Relaxed structures: Ta4W3

One point defect at a time was put into Ta4W3: W-on-Ta antisite (next to 9 Ta and 5 W); W vacancy (next to 8 Ta); W vacancy (next to 4 Ta and 4 W). The perfect cell has 35 atoms. Its lattice was held, and the atoms relaxed.

Ta4W3 (I4/mmm), relaxed in r2SCAN:
{"group": "I4/mmm", "cell": {"a": 3.222, "c": 22.903}, "sites": [["Ta", "4e", 0, 0, 0.1454], ["Ta", "4e", 0, 0, 0.4303], ["W", "2a", 0, 0, 0], ["W", "4e", 0, 0, 0.2835]]}

Ta4W3 (I4/mmm), relaxed in PBEsol:
{"group": "I4/mmm", "cell": {"a": 3.205, "c": 22.737}, "sites": [["Ta", "4e", 0, 0, 0.1452], ["Ta", "4e", 0, 0, 0.4301], ["W", "2a", 0, 0, 0], ["W", "4e", 0, 0, 0.2838]]}

A neutral W-on-Ta antisite (next to 9 Ta and 5 W) in Ta4W3 (I4/mmm), 35-atom cell, relaxed in r2SCAN:
{"group": "I4", "cell": {"a": 7.204, "c": 22.903}, "sites": [["Ta", "2a", 0, 0, 0.3697], ["Ta", "2a", 0, 0, 0.6548], ["Ta", "2a", 0, 0, 0.9453], ["Ta", "8c", 0.0988, 0.3, 0.7303], ["Ta", "8c", 0.0991, 0.2976, 0.1554], ["Ta", "8c", 0.1, 0.3001, 0.4454], ["Ta", "8c", 0.1005, 0.3001, 0.8694], ["W", "2a", 0, 0, 0.0836], ["W", "2a", 0, 0, 0.2296], ["W", "2a", 0, 0, 0.5168], ["W", "2a", 0, 0, 0.7999], ["W", "8c", 0.0987, 0.2974, 0.2991], ["W", "8c", 0.1, 0.3001, 0.0167], ["W", "8c", 0.1, 0.3001, 0.5838]]}

A neutral W-on-Ta antisite (next to 9 Ta and 5 W) in Ta4W3 (I4/mmm), 35-atom cell, relaxed in PBEsol:
{"group": "I4", "cell": {"a": 7.166, "c": 22.737}, "sites": [["Ta", "2a", 0, 0, 0.3699], ["Ta", "2a", 0, 0, 0.6549], ["Ta", "2a", 0, 0, 0.9451], ["Ta", "8c", 0.0991, 0.2978, 0.1555], ["Ta", "8c", 0.0992, 0.3001, 0.7301], ["Ta", "8c", 0.1, 0.3001, 0.4451], ["Ta", "8c", 0.1003, 0.3001, 0.8697], ["W", "2a", 0, 0, 0.0839], ["W", "2a", 0, 0, 0.2295], ["W", "2a", 0, 0, 0.5164], ["W", "2a", 0, 0, 0.7999], ["W", "8c", 0.0989, 0.2977, 0.2992], ["W", "8c", 0.1, 0.3001, 0.0164], ["W", "8c", 0.1, 0.3001, 0.5841]]}

A neutral W vacancy (next to 8 Ta) in Ta4W3 (I4/mmm), 35-atom cell, relaxed in r2SCAN:
{"group": "I4/m", "cell": {"a": 7.204, "c": 22.903}, "sites": [["Ta", "4e", 0, 0, 0.1473], ["Ta", "4e", 0, 0, 0.43], ["Ta", "16i", 0.0973, 0.2938, 0.0679], ["Ta", "16i", 0.1018, 0.3005, 0.3554], ["W", "4e", 0, 0, 0.2842], ["W", "8h", 0.0977, 0.2999, 0.5], ["W", "16i", 0.1001, 0.3008, 0.2165]]}

A neutral W vacancy (next to 8 Ta) in Ta4W3 (I4/mmm), 35-atom cell, relaxed in PBEsol:
{"group": "I4/m", "cell": {"a": 7.166, "c": 22.737}, "sites": [["Ta", "4e", 0, 0, 0.147], ["Ta", "4e", 0, 0, 0.4297], ["Ta", "16i", 0.0973, 0.2937, 0.0681], ["Ta", "16i", 0.1014, 0.3007, 0.3555], ["W", "4e", 0, 0, 0.2843], ["W", "8h", 0.0973, 0.2998, 0.5], ["W", "16i", 0.1003, 0.3007, 0.2162]]}

A neutral W vacancy (next to 4 Ta and 4 W) in Ta4W3 (I4/mmm), 35-atom cell, relaxed in r2SCAN:
{"group": "I4", "cell": {"a": 7.204, "c": 22.903}, "sites": [["Ta", "2a", 0, 0, 0.233], ["Ta", "2a", 0, 0, 0.3704], ["Ta", "2a", 0, 0, 0.6548], ["Ta", "2a", 0, 0, 0.9465], ["Ta", "8c", 0.0964, 0.2909, 0.1525], ["Ta", "8c", 0.0999, 0.2999, 0.8702], ["Ta", "8c", 0.1008, 0.3011, 0.4459], ["Ta", "8c", 0.1011, 0.3008, 0.7295], ["W", "2a", 0, 0, 0.516], ["W", "2a", 0, 0, 0.7994], ["W", "8c", 0.0977, 0.2996, 0.5831], ["W", "8c", 0.0992, 0.2961, 0.0178], ["W", "8c", 0.1004, 0.3016, 0.3001]]}

A neutral W vacancy (next to 4 Ta and 4 W) in Ta4W3 (I4/mmm), 35-atom cell, relaxed in PBEsol:
{"group": "I4", "cell": {"a": 7.166, "c": 22.737}, "sites": [["Ta", "2a", 0, 0, 0.2325], ["Ta", "2a", 0, 0, 0.3704], ["Ta", "2a", 0, 0, 0.6551], ["Ta", "2a", 0, 0, 0.9464], ["Ta", "8c", 0.0966, 0.2913, 0.1527], ["Ta", "8c", 0.1, 0.2998, 0.8704], ["Ta", "8c", 0.1004, 0.3011, 0.4457], ["Ta", "8c", 0.1009, 0.301, 0.7294], ["W", "2a", 0, 0, 0.5158], ["W", "2a", 0, 0, 0.7997], ["W", "8c", 0.0973, 0.2995, 0.5833], ["W", "8c", 0.0993, 0.2962, 0.0175], ["W", "8c", 0.1005, 0.3016, 0.2999]]}
